Monoclinic MgCdI4 from first principles

The starting structure is that of MgI2 (P-3m1), with 1/2 of the Mg replaced by Cd in one ordered arrangement.

The geometry is from PBE+D3(BJ) (our DFT code, 420 eV cutoff) under symmetry constraints. Single-point runs followed with the hybrid PBE0@PBE (GPAW). Values from the machine-learned potential PET-OMat-S+D3(BJ) follow a separate relaxation.

Computing times, on virtual CPUs of a shared Intel Xeon (Granite Rapids) server
Method | k-points | One run
PBE+D3(BJ) (our DFT code) | 6×4×6 | 51 s on 2 CPUs
r2SCAN+D4 (our DFT code) | 6×4×6 | 83 s on 1 CPU
PBE0@PBE (GPAW) | 3×2×3 | not given
PET-OMat-S+D3(BJ) | n/a | under 1 s on 1 CPU
One run is the wall time to compute the 6-atom cell from scratch, at fixed geometry with those k-points, plus any analysis of its bands, orbitals and charges, which differs between methods.

The PBE0@PBE k-mesh misses a band edge, which was reached by a step of 0.30 eV along the PBE+D3(BJ) bands. Spin-orbit coupling is left out of the properties listed below, though the crystal holds I. The formation energy's elemental references include the I2 molecule. In PBE+D3(BJ), the conduction edge lies off the points of symmetry and was only roughly located, which at times puts the electron mass 10% or more off.

The crystal is monoclinic (C2/m). Its primitive cell in fractional coordinates:
a, b, c = 4.183, 7.257, 8.014 Å; α, β, γ = 63.09°, 105.13°, 90°
Mg 0 0 0
Cd 0.5 0.5 0
I 0.376 0.9645 0.7521
I 0.624 0.0355 0.2479
I 0.8746 0.4515 0.7491
I 0.1254 0.5485 0.2509

Property | PBE+D3(BJ) | PBE0@PBE | PET-OMat-S+D3(BJ)
Band gap (eV) | 2.24 | 3.89 | n/a
Formation energy (eV/atom) | −1.121 | n/a | −1.118
Volume per atom (Å³) | 34.57 | n/a | 34.70
Bulk modulus (GPa) | 18 | n/a | 19
Harmonic-mean electron mass (m_e) | 0.495 | n/a | n/a
Shear modulus (GPa) | 10 | n/a | 9

In PBE+D3(BJ) the gap is indirect; the valence edge is mainly I p; the conduction edge is mainly Cd s and I p.

At 0 K, PBE+D3(BJ) finds no imaginary vibration at the zone centre.